Relaxed structures: Kr

Hydrostatic pressure was applied to Kr. The atoms and the lattice relaxed at each pressure.

Kr (Fm-3m), at 2 GPa, relaxed in r2SCAN+D3(BJ) (VASP):
{"group": "Fm-3m", "cell": {"a": 5.217}, "sites": [["Kr", "4a", 0, 0, 0]]}

Kr (Fm-3m), at 2 GPa, relaxed in BEEF-vdW (VASP):
{"group": "Fm-3m", "cell": {"a": 5.456}, "sites": [["Kr", "4a", 0, 0, 0]]}

Kr (Fm-3m), at 4 GPa, relaxed in r2SCAN+D3(BJ) (VASP):
{"group": "Fm-3m", "cell": {"a": 5.044}, "sites": [["Kr", "4a", 0, 0, 0]]}

Kr (Fm-3m), at 4 GPa, relaxed in BEEF-vdW (VASP):
{"group": "Fm-3m", "cell": {"a": 5.24}, "sites": [["Kr", "4a", 0, 0, 0]]}

Kr (Fm-3m), at 6 GPa, relaxed in BEEF-vdW (VASP):
{"group": "Fm-3m", "cell": {"a": 5.087}, "sites": [["Kr", "4a", 0, 0, 0]]}

Kr (Fm-3m), at 8 GPa, relaxed in BEEF-vdW (VASP):
{"group": "Fm-3m", "cell": {"a": 4.968}, "sites": [["Kr", "4a", 0, 0, 0]]}
